Relaxed structures: Pb2SSe

The amount of Sn in Pb2SSe was varied, by putting it in place of one Pb atom (next to 2 S and 4 Se) in cells of 64, 32 and 16 atoms. In each cell the atoms and the lattice relaxed.

Pb2SSe (Cmmm), relaxed in PBEsol (our DFT code):
{"group": "Cmmm", "cell": {"a": 8.487, "b": 12.013, "c": 8.489}, "sites": [["Pb", "4g", 0.2441, 0, 0], ["Pb", "4h", 0.2428, 0, 0.5], ["Pb", "8n", 0, 0.2468, 0.2422], ["S", "4e", 0.25, 0.25, 0], ["S", "4k", 0, 0, 0.2485], ["Se", "4f", 0.25, 0.25, 0.5], ["Se", "4l", 0, 0.5, 0.2497]]}

Pb2SSe (Cmmm), relaxed in r2SCAN (our DFT code):
{"group": "Cmmm", "cell": {"a": 8.589, "b": 12.16, "c": 8.594}, "sites": [["Pb", "4g", 0.2443, 0, 0], ["Pb", "4h", 0.2432, 0, 0.5], ["Pb", "8n", 0, 0.2469, 0.2424], ["S", "4e", 0.25, 0.25, 0], ["S", "4k", 0, 0, 0.2482], ["Se", "4f", 0.25, 0.25, 0.5], ["Se", "4l", 0, 0.5, 0.2495]]}

Pb2SSe (Cmmm), relaxed in optB88-vdW (VASP):
{"group": "Cmmm", "cell": {"a": 8.606, "b": 12.183, "c": 8.61}, "sites": [["Pb", "4g", 0.2441, 0, 0], ["Pb", "4h", 0.2428, 0, 0.5], ["Pb", "8n", 0, 0.2468, 0.2421], ["S", "4e", 0.25, 0.25, 0], ["S", "4k", 0, 0, 0.2484], ["Se", "4f", 0.25, 0.25, 0.5], ["Se", "4l", 0, 0.5, 0.2495]]}

Pb2SSe (Cmmm), relaxed in revPBE0 (our DFT code):
{"group": "Cmmm", "cell": {"a": 8.633, "b": 12.227, "c": 8.641}, "sites": [["Pb", "4g", 0.2443, 0, 0], ["Pb", "4h", 0.2434, 0, 0.5], ["Pb", "8n", 0, 0.247, 0.2424], ["S", "4e", 0.25, 0.25, 0], ["S", "4k", 0, 0, 0.2481], ["Se", "4f", 0.25, 0.25, 0.5], ["Se", "4l", 0, 0.5, 0.2495]]}

Sn substituting for Pb (next to 2 S and 4 Se) in Pb2SSe (Cmmm), 3.12% Sn, relaxed in HSE06 (our DFT code) (doubtful: the cells may differ in a second way, such as a distortion that only some of them made, so their differences needn't come from the stated change):
{"group": "Fmm2", "cell": {"a": 17.185, "b": 24.233, "c": 17.228}, "sites": [["Pb", "4a", 0, 0, 0.3685], ["Pb", "4a", 0, 0, 0.6245], ["Pb", "4a", 0, 0, 0.868], ["Pb", "8b", 0.25, 0.25, 0.1204], ["Pb", "8b", 0.25, 0.25, 0.3752], ["Pb", "8c", 0, 0.2492, 0.1185], ["Pb", "8c", 0, 0.2499, 0.3754], ["Pb", "8d", 0.2495, 0, 0.3689], ["Pb", "8d", 0.2496, 0, 0.1266], ["Pb", "16e", 0.1286, 0.1237, 0.7474], ["Pb", "16e", 0.1287, 0.1269, 0.9977], ["Pb", "16e", 0.1287, 0.1229, 0.2474], ["Pb", "16e", 0.1288, 0.1264, 0.4975], ["S", "8d", 0.1262, 0, 0.7526], ["S", "8d", 0.1302, 0, 0.2549], ["S", "16e", 0.1255, 0.2498, 0.0028], ["S", "16e", 0.25, 0.1249, 0.6276], ["S", "16e", 0.25, 0.1251, 0.8778], ["Se", "8c", 0, 0.1234, 0.127], ["Se", "8c", 0, 0.1249, 0.3772], ["Se", "8c", 0, 0.125, 0.8773], ["Se", "8c", 0, 0.1254, 0.6274], ["Se", "8d", 0.1207, 0, 0.0061], ["Se", "8d", 0.1247, 0, 0.5017], ["Se", "16e", 0.1256, 0.2498, 0.2522], ["Sn", "4a", 0, 0, 0.1191]]}

Sn substituting for Pb (next to 2 S and 4 Se) in Pb2SSe (Cmmm), 3.12% Sn, relaxed in PBEsol (our DFT code) (doubtful: this method may have relaxed the cell to another structure than the given one):
{"group": "Fmm2", "cell": {"a": 17.003, "b": 23.946, "c": 16.989}, "sites": [["Pb", "4a", 0, 0, 0.1268], ["Pb", "4a", 0, 0, 0.6268], ["Pb", "4a", 0, 0, 0.8691], ["Pb", "8b", 0.25, 0.25, 0.1206], ["Pb", "8b", 0.25, 0.25, 0.3768], ["Pb", "8c", 0, 0.249, 0.3765], ["Pb", "8c", 0, 0.25, 0.6197], ["Pb", "8d", 0.2495, 0, 0.6256], ["Pb", "8d", 0.2495, 0, 0.3711], ["Pb", "16e", 0.1286, 0.1263, 0.4987], ["Pb", "16e", 0.1286, 0.1267, 0.9986], ["Pb", "16e", 0.1289, 0.1233, 0.2488], ["Pb", "16e", 0.1291, 0.1234, 0.7488], ["S", "8d", 0.1224, 0, 0.2543], ["S", "8d", 0.1261, 0, 0.7515], ["S", "16e", 0.1255, 0.2499, 0.5014], ["S", "16e", 0.2499, 0.1249, 0.6264], ["S", "16e", 0.2499, 0.125, 0.3763], ["Se", "8c", 0, 0.1229, 0.3764], ["Se", "8c", 0, 0.125, 0.1264], ["Se", "8c", 0, 0.125, 0.6265], ["Se", "8c", 0, 0.1254, 0.8766], ["Se", "8d", 0.1244, 0, 0.5008], ["Se", "8d", 0.1254, 0, 0.001], ["Se", "16e", 0.1254, 0.2499, 0.2513], ["Sn", "4a", 0, 0, 0.3676]]}

Sn substituting for Pb (next to 2 S and 4 Se) in Pb2SSe (Cmmm), 3.12% Sn, relaxed in r2SCAN (our DFT code) (doubtful: the cells may differ in a second way, such as a distortion that only some of them made, so their differences needn't come from the stated change):
{"group": "Fmm2", "cell": {"a": 17.204, "b": 24.256, "c": 17.241}, "sites": [["Pb", "4a", 0, 0, 0.3683], ["Pb", "4a", 0, 0, 0.6246], ["Pb", "4a", 0, 0, 0.8679], ["Pb", "8b", 0.25, 0.25, 0.1204], ["Pb", "8b", 0.25, 0.25, 0.3755], ["Pb", "8c", 0, 0.2491, 0.1187], ["Pb", "8c", 0, 0.2499, 0.3755], ["Pb", "8d", 0.2496, 0, 0.3691], ["Pb", "8d", 0.2497, 0, 0.1266], ["Pb", "16e", 0.1286, 0.1237, 0.7475], ["Pb", "16e", 0.1286, 0.1229, 0.2475], ["Pb", "16e", 0.1288, 0.1269, 0.9977], ["Pb", "16e", 0.1288, 0.1264, 0.4976], ["S", "8d", 0.126, 0, 0.7524], ["S", "8d", 0.1304, 0, 0.2551], ["S", "16e", 0.1256, 0.2498, 0.0026], ["S", "16e", 0.25, 0.1251, 0.8777], ["S", "16e", 0.25, 0.125, 0.6274], ["Se", "8c", 0, 0.1233, 0.1271], ["Se", "8c", 0, 0.1249, 0.3772], ["Se", "8c", 0, 0.125, 0.8772], ["Se", "8c", 0, 0.1254, 0.6274], ["Se", "8d", 0.1208, 0, 0.0061], ["Se", "8d", 0.1248, 0, 0.5017], ["Se", "16e", 0.1255, 0.2498, 0.2521], ["Sn", "4a", 0, 0, 0.1192]]}

Sn substituting for Pb (next to 2 S and 4 Se) in Pb2SSe (Cmmm), 3.12% Sn, relaxed in revPBE0 (our DFT code) (doubtful: the cells may differ in a second way, such as a distortion that only some of them made, so their differences needn't come from the stated change):
{"group": "Fmm2", "cell": {"a": 17.312, "b": 24.407, "c": 17.3}, "sites": [["Pb", "4a", 0, 0, 0.1275], ["Pb", "4a", 0, 0, 0.6299], ["Pb", "4a", 0, 0, 0.8748], ["Pb", "8b", 0.25, 0.25, 0.1239], ["Pb", "8b", 0.25, 0.25, 0.3778], ["Pb", "8c", 0, 0.2492, 0.3803], ["Pb", "8c", 0, 0.2499, 0.1224], ["Pb", "8d", 0.2491, 0, 0.1313], ["Pb", "8d", 0.2494, 0, 0.3709], ["Pb", "16e", 0.1284, 0.1238, 0.7508], ["Pb", "16e", 0.1287, 0.127, 0.5004], ["Pb", "16e", 0.1287, 0.1229, 0.2506], ["Pb", "16e", 0.129, 0.1264, 0.0007], ["S", "8d", 0.1262, 0, 0.7488], ["S", "8d", 0.1333, 0, 0.2457], ["S", "16e", 0.1253, 0.2498, 0.4991], ["S", "16e", 0.2498, 0.125, 0.8747], ["S", "16e", 0.25, 0.1252, 0.6238], ["Se", "8c", 0, 0.1236, 0.3744], ["Se", "8c", 0, 0.1249, 0.1249], ["Se", "8c", 0, 0.125, 0.6247], ["Se", "8c", 0, 0.1253, 0.8741], ["Se", "8d", 0.1199, 0, 0.4943], ["Se", "8d", 0.1238, 0, 0.0003], ["Se", "16e", 0.1257, 0.2498, 0.2494], ["Sn", "4a", 0, 0, 0.3819]]}

Sn substituting for Pb (next to 2 S and 4 Se) in Pb2SSe (Cmmm), 6.25% Sn, relaxed in HSE06 (our DFT code):
{"group": "Imm2", "cell": {"a": 12.129, "b": 17.137, "c": 8.583}, "sites": [["Pb", "2a", 0, 0, 0.2494], ["Pb", "2b", 0, 0.5, 0.2453], ["Pb", "2b", 0, 0.5, 0.7633], ["Pb", "4d", 0, 0.2492, 0.2507], ["Pb", "4d", 0, 0.2495, 0.7577], ["Pb", "8e", 0.2469, 0.1284, 0.0015], ["Pb", "8e", 0.2472, 0.3712, 0.0028], ["S", "4d", 0, 0.121, 0.9898], ["S", "4d", 0, 0.3755, 0.9952], ["S", "8e", 0.25, 0.25, 0.748], ["Se", "4c", 0.2475, 0, 0.7486], ["Se", "4c", 0.2499, 0.5, 0.7479], ["Se", "4d", 0, 0.126, 0.4974], ["Se", "4d", 0, 0.3733, 0.4947], ["Sn", "2a", 0, 0, 0.7686]]}

Sn substituting for Pb (next to 2 S and 4 Se) in Pb2SSe (Cmmm), 6.25% Sn, relaxed in PBEsol (our DFT code):
{"group": "Imm2", "cell": {"a": 11.99, "b": 16.947, "c": 8.472}, "sites": [["Pb", "2a", 0, 0, 0.2408], ["Pb", "2a", 0, 0, 0.7557], ["Pb", "2b", 0, 0.5, 0.7553], ["Pb", "4d", 0, 0.2503, 0.2429], ["Pb", "4d", 0, 0.2516, 0.7541], ["Pb", "8e", 0.2467, 0.3713, 0.9998], ["Pb", "8e", 0.2468, 0.1289, 0.9988], ["S", "4d", 0, 0.1259, 0.0002], ["S", "4d", 0, 0.377, 0.006], ["S", "8e", 0.2497, 0.2501, 0.7508], ["Se", "4c", 0.2468, 0.5, 0.2511], ["Se", "4c", 0.2498, 0, 0.2511], ["Se", "4d", 0, 0.1257, 0.5022], ["Se", "4d", 0, 0.3764, 0.4974], ["Sn", "2b", 0, 0.5, 0.24]]}

Sn substituting for Pb (next to 2 S and 4 Se) in Pb2SSe (Cmmm), 6.25% Sn, relaxed in r2SCAN (our DFT code):
{"group": "Imm2", "cell": {"a": 12.141, "b": 17.157, "c": 8.593}, "sites": [["Pb", "2a", 0, 0, 0.2377], ["Pb", "2a", 0, 0, 0.7549], ["Pb", "2b", 0, 0.5, 0.7504], ["Pb", "4d", 0, 0.2505, 0.2424], ["Pb", "4d", 0, 0.2509, 0.7504], ["Pb", "8e", 0.247, 0.3715, 0.9985], ["Pb", "8e", 0.2472, 0.1288, 0.9972], ["S", "4d", 0, 0.1246, 0.0044], ["S", "4d", 0, 0.3791, 0.01], ["S", "8e", 0.25, 0.25, 0.2518], ["Se", "4c", 0.2473, 0.5, 0.2512], ["Se", "4c", 0.2499, 0, 0.2521], ["Se", "4d", 0, 0.1267, 0.5051], ["Se", "4d", 0, 0.3741, 0.5021], ["Sn", "2b", 0, 0.5, 0.2319]]}

Sn substituting for Pb (next to 2 S and 4 Se) in Pb2SSe (Cmmm), 6.25% Sn, relaxed in revPBE0 (our DFT code):
{"group": "Imm2", "cell": {"a": 12.208, "b": 17.259, "c": 8.661}, "sites": [["Pb", "2a", 0, 0, 0.2524], ["Pb", "2b", 0, 0.5, 0.246], ["Pb", "2b", 0, 0.5, 0.7667], ["Pb", "4d", 0, 0.2495, 0.7581], ["Pb", "4d", 0, 0.2496, 0.2539], ["Pb", "8e", 0.2472, 0.1282, 0.0037], ["Pb", "8e", 0.2473, 0.3711, 0.0052], ["S", "4d", 0, 0.1195, 0.9869], ["S", "4d", 0, 0.3763, 0.9921], ["S", "8e", 0.2497, 0.25, 0.7457], ["Se", "4c", 0.2479, 0, 0.7473], ["Se", "4c", 0.2499, 0, 0.2459], ["Se", "4d", 0, 0.1275, 0.494], ["Se", "4d", 0, 0.3727, 0.4924], ["Sn", "2a", 0, 0, 0.7748]]}

Sn substituting for Pb (next to 2 S and 4 Se) in Pb2SSe (Cmmm), 12.5% Sn, relaxed in HSE06 (our DFT code) (doubtful):
16
Lattice="4.2991 -6.0551 0 4.2991 6.0551 0 0 0 8.5605" pbc="T T T"
S 2.182 -3.023 0
Pb 2.079 0 0
Pb 6.414 0 0
S 2.182 3.023 0
Pb 4.26 -3.057 2.083
Se 4.362 0 2.093
Pb 4.26 3.057 2.083
S 0.119 0 2.237
Se 2.173 -2.999 4.28
Sn 1.944 0 4.28
Pb 6.441 0 4.28
Se 2.173 2.999 4.28
S 0.119 0 6.323
Pb 4.26 -3.057 6.478
Se 4.362 0 6.467
Pb 4.26 3.057 6.478

Sn substituting for Pb (next to 2 S and 4 Se) in Pb2SSe (Cmmm), 12.5% Sn, relaxed in PBEsol (our DFT code):
16
Lattice="4.2304 -5.9808 0 4.2304 5.9808 0 0 0 8.458" pbc="T T T"
S 2.122 -2.997 0
Pb 2.053 0 0
Pb 6.366 0 0
S 2.122 2.997 0
Pb 4.219 -3.029 2.051
Se 4.232 0 2.123
Pb 4.219 3.029 2.051
S 0.059 0 2.157
Se 2.124 -2.949 4.229
Sn 2.01 0 4.229
Pb 6.386 0 4.229
Se 2.124 2.949 4.229
S 0.059 0 6.301
Se 4.232 0 6.335
Pb 4.219 -3.029 6.407
Pb 4.219 3.029 6.407

Sn substituting for Pb (next to 2 S and 4 Se) in Pb2SSe (Cmmm), 12.5% Sn, relaxed in r2SCAN (our DFT code):
16
Lattice="4.3025 -6.0603 0 4.3025 6.0603 0 0 0 8.5715" pbc="T T T"
S 2.181 -3.026 0
Pb 2.076 0 0
Pb 6.426 0 0
S 2.181 3.026 0
Pb 4.263 -3.06 2.085
Se 4.368 0 2.094
Pb 4.263 3.06 2.085
S 0.121 0 2.242
Se 2.174 -2.999 4.286
Sn 1.948 0 4.286
Pb 6.44 0 4.286
Se 2.174 2.999 4.286
S 0.121 0 6.33
Pb 4.263 -3.06 6.487
Se 4.368 0 6.477
Pb 4.263 3.06 6.487

Sn substituting for Pb (next to 2 S and 4 Se) in Pb2SSe (Cmmm), 12.5% Sn, relaxed in optB88-vdW (VASP):
16
Lattice="4.2945 -6.0724 0 4.2945 6.0724 0 0 0 8.5864" pbc="T T T"
S 2.156 -3.041 0
Pb 2.085 0 0
Pb 6.463 0 0
S 2.156 3.041 0
Pb 4.286 -3.074 2.083
Se 4.3 0 2.146
Pb 4.286 3.074 2.083
S 0.052 0 2.182
Se 2.157 -3.002 4.293
Sn 2.035 0 4.293
Pb 6.479 0 4.293
Se 2.157 3.002 4.293
S 0.052 0 6.404
Se 4.3 0 6.44
Pb 4.286 -3.074 6.503
Pb 4.286 3.074 6.503

Sn substituting for Pb (next to 2 S and 4 Se) in Pb2SSe (Cmmm), 12.5% Sn, relaxed in revPBE0 (our DFT code):
16
Lattice="4.3265 -6.0979 0 4.3265 6.0979 0 0 0 8.6261" pbc="T T T"
S 2.185 -3.04 0
Pb 2.114 0 0
Pb 6.444 0 0
S 2.185 3.04 0
Pb 4.295 -3.077 2.101
Se 4.395 0 2.089
Pb 4.295 3.077 2.101
S 0.12 0 2.278
Se 2.172 -3.025 4.313
Sn 1.939 0 4.313
Pb 6.497 0 4.313
Se 2.172 3.025 4.313
S 0.12 0 6.348
Pb 4.295 -3.077 6.526
Se 4.395 0 6.537
Pb 4.295 3.077 6.526
